Relaxed structures: TiAl

Films of TiAl with (110) faces were cut to different thicknesses. Each has the bulk's composition, and bare surfaces. Indices refer to the conventional cell of the ordered crystal (Pmmm). On the tetragonal axes of the simpler crystal in which Ti and Al aren't told apart, (110) is of the type {101}. The in-plane lattice was held at the bulk's, and all atoms relaxed.

TiAl (Pmmm), relaxed in PBEsol (Quantum ESPRESSO):
{"group": "Pmmm", "cell": {"a": 3.034, "b": 3.78, "c": 8.525}, "sites": [["Al", "1c", 0, 0, 0.5], ["Al", "2t", 0.5, 0.5, 0.3334], ["Ti", "1f", 0.5, 0.5, 0], ["Ti", "2q", 0, 0, 0.1679]]}

The (110) surface of TiAl (Pmmm), 4.7 Å film, relaxed in PBEsol (Quantum ESPRESSO):
12
Lattice="8.5248 0 0 0 4.8472 0 0 0 15.3657" pbc="T T F"
Al 1.474 0.455 6.401
Al 4.209 0.455 6.401
Ti 7.104 0.332 6.524
Al 2.842 2.894 6.458
Ti 0.034 2.917 6.766
Ti 5.65 2.917 6.766
Ti 0.034 1.058 8.6
Ti 5.65 1.058 8.6
Ti 7.104 3.643 8.842
Al 2.842 1.081 8.908
Al 1.474 3.52 8.965
Al 4.209 3.52 8.965

The (110) surface of TiAl (Pmmm), 7.1 Å film, relaxed in PBEsol (Quantum ESPRESSO):
18
Lattice="8.5248 0 0 0 4.8472 0 0 0 17.7313" pbc="T T F"
Al 1.422 0.437 6.491
Al 4.262 0.437 6.491
Al 2.842 2.902 6.474
Ti 7.104 0.44 6.634
Ti 5.687 2.886 6.592
Ti 8.521 2.886 6.592
Ti 0.005 1.034 8.866
Al 2.842 1.034 8.866
Ti 5.678 1.034 8.866
Al 1.399 3.458 8.866
Al 4.284 3.458 8.866
Ti 7.104 3.458 8.866
Ti 7.104 1.629 11.097
Ti 5.687 4.03 11.139
Ti 8.521 4.03 11.139
Al 1.422 1.631 11.24
Al 4.262 1.631 11.24
Al 2.842 4.014 11.257

The (110) surface of TiAl (Pmmm), 9.5 Å film, relaxed in PBEsol (Quantum ESPRESSO):
24
Lattice="8.5248 0 0 0 4.8472 0 0 0 20.097" pbc="T T F"
Al 1.424 0.539 6.382
Al 4.26 0.539 6.382
Al 2.842 2.999 6.433
Ti 7.104 0.443 6.485
Ti 0.001 3.011 6.716
Ti 5.683 3.011 6.716
Ti 0.005 1.227 8.703
Al 2.842 1.199 8.721
Ti 5.678 1.227 8.703
Al 1.431 3.642 8.97
Al 4.252 3.642 8.97
Ti 7.104 3.726 8.971
Ti 7.104 1.283 11.126
Al 1.431 1.367 11.127
Al 4.252 1.367 11.127
Ti 0.005 3.783 11.394
Al 2.842 3.81 11.376
Ti 5.678 3.783 11.394
Ti 0.001 1.999 13.381
Ti 5.683 1.999 13.381
Ti 7.104 4.567 13.612
Al 2.842 2.011 13.664
Al 1.424 4.471 13.715
Al 4.26 4.471 13.715
